Crystal record: Si7GeSn6 (Imm2)

The starting structure is that of Si (Fd-3m), with 1/14 of the Si replaced by Ge and 3/7 of the Si replaced by Sn in one ordered arrangement.

VASP relaxed the cell in r2SCAN, with PBE PAW potentials (Si, Ge_d, Sn_d), a 500 eV cutoff, Gaussian smearing of 0.02 eV. That geometry also served for the hybrid HSE06 (VASP). A copy was also relaxed with the machine-learned potential MACE-MPA-0 and GAM (VASP).

Computing times, on virtual CPUs of a shared AMD EPYC server
Method | k-points | One run
r2SCAN (VASP) | 6×6×6 | 3 min on 16 CPUs
GAM (VASP) | 6×6×6 | 3.6 min on 12 CPUs
HSE06 (VASP) | 4×4×4 | 54 min on 16 CPUs
MACE-MPA-0 | n/a | under 1 s on 1 CPU
One run is the wall time to compute the 14-atom cell from scratch, at fixed geometry with those k-points, plus any analysis of its bands, orbitals and charges, which differs between methods.

GAM is a nonseparable gradient functional of the Minnesota family, made for molecules, including those with transition metals. GAM typically makes a semiconductor's gap 0.7 eV too narrow.

data_Si7GeSn6
_symmetry_space_group_name_H-M 'Imm2'
_symmetry_Int_Tables_number 44
_cell_length_a 4.183
_cell_length_b 4.203
_cell_length_c 41.714
_cell_angle_alpha 90
_cell_angle_beta 90
_cell_angle_gamma 90
loop_
_atom_site_label
_atom_site_fract_x
_atom_site_fract_y
_atom_site_fract_z
Si1 0 0 0.934
Si2 0 0.5 0.2556
Si3 0 0 0.7857
Si4 0 0 0.6401
Si5 0 0 0.0672
Si6 0.5 0 0.4641
Si7 0 0 0.4942
Ge1 0 0 0.3599
Sn1 0 0.5 0.3974
Sn2 0.5 0 0.3223
Sn3 0.5 0 0.176
Sn4 0 0 0.2193
Sn5 0 0.5 0.1035
Sn6 0.5 0 0.0308

At 0 K, MACE-MPA-0 finds no imaginary vibration in a supercell of 56 atoms. In r2SCAN it is unstable against its elements.

Property | r2SCAN | HSE06 | MACE-MPA-0 | GAM
Band gap (eV) | 0.00 | 0.36 | n/a | 0.00
Formation energy (eV/atom) | 0.148 | n/a | 0.124 | 0.191
Volume per atom (Å³) | 26.20 | n/a | 26.45 | 27.00
Bulk modulus (GPa) | n/a | n/a | 64 | n/a

It has no band gap in r2SCAN.